Relaxed structures: SiO2

Biaxial strain was applied to SiO2 in the (100) plane. Positive strain is tensile. The atoms and the rest of the lattice relaxed, so that the only stress is the imposed one.

SiO2 (C2221), -0.8% biaxial strain in the (100) plane, relaxed in PBEsol (VASP):
{"group": "C222_1", "cell": {"a": 4.977, "b": 8.804, "c": 8.251}, "sites": [["O", "4a", 0.1914, 0.5, 0.5], ["O", "4b", 0, 0.3451, 0.25], ["O", "8c", 0.1649, 0.2836, 0.9521], ["Si", "8c", 0.0883, 0.3356, 0.4373]]}

SiO2 (C2221), -1.6% biaxial strain in the (100) plane, relaxed in PBEsol (VASP):
{"group": "C222_1", "cell": {"a": 4.96, "b": 8.733, "c": 8.185}, "sites": [["O", "4a", 0.2048, 0.5, 0.5], ["O", "4b", 0, 0.3459, 0.25], ["O", "8c", 0.1582, 0.2856, 0.9489], ["Si", "8c", 0.095, 0.3355, 0.4374]]}

SiO2 (C2221), -2.4% biaxial strain in the (100) plane, relaxed in PBEsol (VASP):
{"group": "C222_1", "cell": {"a": 4.943, "b": 8.662, "c": 8.118}, "sites": [["O", "4a", 0.2177, 0.5, 0.5], ["O", "4b", 0, 0.3467, 0.25], ["O", "8c", 0.1512, 0.2874, 0.9457], ["Si", "8c", 0.1017, 0.3353, 0.4374]]}

SiO2 (C2221), -2.4% biaxial strain in the (100) plane, other dimensions held, relaxed in PBEsol (VASP):
{"group": "C222_1", "cell": {"a": 5.001, "b": 8.662, "c": 8.118}, "sites": [["O", "4a", 0.2094, 0.5, 0], ["O", "4b", 0, 0.3444, 0.75], ["O", "8c", 0.1538, 0.2859, 0.4473], ["Si", "8c", 0.0983, 0.3345, 0.9378]]}
